Computed properties of SnGeC6 (P-42m)

SnGeC6 was derived from SnGeSi6 (P-42m; itself made from GeSi7 by substitution) by replacing Si by C.

Method
We optimised the atoms and lattice with plane-wave PBE in our DFT code, keeping the symmetry. We then ran G0W0@PBE (VASP) on the result. For comparison we relaxed it with the machine-learned potential PET-OMat-S.

Computing times, on virtual CPUs of a shared Intel Xeon (Granite Rapids) server
Method | k-points | One run
PBE (our DFT code) | 6×6×6 | 22 s on 1 CPU
r2SCAN (our DFT code) | 6×6×6 | 21 s on 1 CPU
HSE06 (our DFT code) | 4×4×4 | 3.1 min on 1 CPU
G0W0@PBE (VASP) | 3×3×3 | not given
PET-OMat-S | n/a | under 1 s on 1 CPU
One run is the wall time to compute the 8-atom cell from scratch, at fixed geometry with those k-points, plus any analysis of its bands, orbitals and charges, which differs between methods.

The G0W0@PBE k-mesh misses a band edge, which was reached by a step of 0.18 eV along the PBE bands. The formation energy's elemental references include diamond-cubic C.

Structure
The crystal is tetragonal (P-42m). Its primitive cell in POSCAR format:
SnGeC6
1.0
4.1431 0 0
0 4.1431 0
0 0 4.4629
C Ge Sn
6 1 1
Direct
0.2417 0.2417 0.3109
0 0.5 0.5
0.5 0 0.5
0.7583 0.2417 0.6891
0.7583 0.7583 0.3109
0.2417 0.7583 0.6891
0 0 0
0.5 0.5 0

Stability
At 0 K, PBE finds no imaginary vibration at the zone centre. In PBE it is unstable against its elements.

Properties
Band gap (eV): PBE gives 0.84, G0W0@PBE gives 1.44
Formation energy (eV/atom): PBE gives 1.199, PET-OMat-S gives 1.191
Volume per atom (Å³): PBE gives 9.58, PET-OMat-S gives 9.59
Bulk modulus (GPa): PBE gives 219, PET-OMat-S gives 217

In PBE the gap is indirect; the valence edge is mainly C p. The tight-binding model GFN1-xTB disagrees on the bulk modulus, giving 279 GPa.